Relaxed structures: InGaNAs

One point defect at a time was put into InGaNAs: As-on-Ga antisite; In-on-As antisite; As interstitial. The perfect cell has 28 atoms. Its lattice was held, and the atoms relaxed.

A neutral In-on-As antisite in InGaNAs (R3m), 28-atom cell, relaxed in PBE (VASP):
{"group": "R3", "cell": {"a": 10.087, "c": 18.766}, "sites": [["As", "9b", 0.0534, 0.2417, 0.8674], ["As", "9b", 0.1479, 0.7231, 0.1989], ["Ga", "3a", 0, 0, 0.5879], ["Ga", "9b", 0.0466, 0.2412, 0.2609], ["Ga", "9b", 0.1404, 0.7197, 0.5837], ["In", "3a", 0, 0, 0.0477], ["In", "3a", 0, 0, 0.1897], ["In", "9b", 0.0527, 0.239, 0.7258], ["In", "9b", 0.1411, 0.7153, 0.0574], ["N", "3a", 0, 0, 0.6918], ["N", "9b", 0.0487, 0.2421, 0.3633], ["N", "9b", 0.1383, 0.7159, 0.6869]]}

A neutral As interstitial in InGaNAs (R3m), 28-atom cell, relaxed in PBE (VASP):
29
Lattice="5.7186 -1.1005 -6.2553 -3.8124 -4.4022 -6.2553 -1.9062 5.5027 -6.2553" pbc="T T T"
N 0.14 -2.391 -14.677
Ga 1.955 1.078 -12.844
Ga 0.037 -2.247 -12.725
Ga -2.105 1.205 -12.538
As 2.033 -3.261 -11.857
As -0.05 0.036 -11.939
As 1.851 3.217 -11.813
As -3.92 -0.106 -11.72
As 0.26 -4.558 -9.451
In -0.027 -0.083 -9.256
In 2.417 -3.1 -9.224
In 2.02 2.776 -9.154
In -2.363 -3.036 -9.067
In 3.819 -0.077 -9.11
In -3.873 0.078 -9.108
In -1.699 3.305 -9.071
N 1.91 -1.046 -8.494
N -1.966 -0.923 -8.537
N 0.052 2.038 -8.471
N -3.565 2.212 -8.519
N -0.725 -3.912 -8.055
Ga -1.854 -1.016 -6.602
Ga 1.895 -1.113 -6.529
Ga 0.072 2.105 -6.515
As -1.9 1.118 -5.503
As -0.008 -2.075 -5.435
As 1.95 1.062 -5.433
N -0.118 -0.065 -2.165
Ga -0.051 -0.026 -0.208
